Relaxed structures: Pb3C2Ge

Hydrostatic pressure was applied to Pb3C2Ge. The atoms and the lattice relaxed at each pressure.

Pb3C2Ge (Cmc21), at 2 GPa, relaxed in PBEsol (VASP):
{"group": "Cmc2_1", "cell": {"a": 3.6, "b": 23.842, "c": 5.917}, "sites": [["C", "4a", 0, 0.0947, 0.3784], ["C", "4a", 0, 0.458, 0.3788], ["Ge", "4a", 0, 0.2055, 0.9302], ["Pb", "4a", 0, 0.0909, 0.9949], ["Pb", "4a", 0, 0.1916, 0.4426], ["Pb", "4a", 0, 0.4524, 0.0001]]}

Pb3C2Ge (Cmc21), at 4 GPa, relaxed in PBEsol (VASP):
{"group": "Cmc2_1", "cell": {"a": 3.558, "b": 23.732, "c": 5.863}, "sites": [["C", "4a", 0, 0.0954, 0.1214], ["C", "4a", 0, 0.4581, 0.1211], ["Ge", "4a", 0, 0.2056, 0.5691], ["Pb", "4a", 0, 0.0915, 0.5062], ["Pb", "4a", 0, 0.192, 0.0564], ["Pb", "4a", 0, 0.4524, 0.5008]]}

Pb3C2Ge (Cmc21), at 8 GPa, relaxed in PBEsol (VASP):
{"group": "Cmc2_1", "cell": {"a": 3.486, "b": 23.553, "c": 5.767}, "sites": [["C", "4a", 0, 0.0966, 0.379], ["C", "4a", 0, 0.4583, 0.3791], ["Ge", "4a", 0, 0.2059, 0.9328], ["Pb", "4a", 0, 0.0926, 0.9912], ["Pb", "4a", 0, 0.1925, 0.4456], ["Pb", "4a", 0, 0.4525, 0.9973]]}
